Relaxed structures: PtSe2

In a sheet of PtSe2, a fraction x of the Pt atoms was replaced by Zr. Every composition used one cell of 12 atoms with 4 of these sites, and the atoms and the in-plane lattice relaxed.

A sheet of ZrPt3Se8, unstable to distortion according to a learned potential, relaxed in PBEsol (VASP):
12
Lattice="7.308 0 0 -3.654 6.3289 0 0 0 15.6753" pbc="T T F"
Se 0 2.249 6.354
Se -1.706 5.204 6.354
Se 1.706 5.204 6.354
Se 3.654 2.11 6.526
Zr 0 0 7.838
Pt 3.654 0 7.838
Pt -1.827 3.164 7.838
Pt 1.827 3.164 7.838
Se 0 4.219 9.149
Se 1.948 1.124 9.322
Se 5.36 1.124 9.322
Se 3.654 4.08 9.322

A sheet of Zr3PtSe8, unstable to distortion according to a learned potential, relaxed in PBEsol (VASP):
12
Lattice="7.3353 0 0 -3.6677 6.3526 0 0 0 15.7254" pbc="T T F"
Se 3.668 2.005 6.282
Se 0 2.118 6.264
Se -1.737 5.35 6.282
Se 1.737 5.35 6.282
Zr 0 0 7.863
Pt 3.668 0 7.863
Zr -1.834 3.176 7.863
Zr 1.834 3.176 7.863
Se 1.931 1.003 9.443
Se 5.404 1.003 9.443
Se 0 4.347 9.443
Se 3.668 4.235 9.461
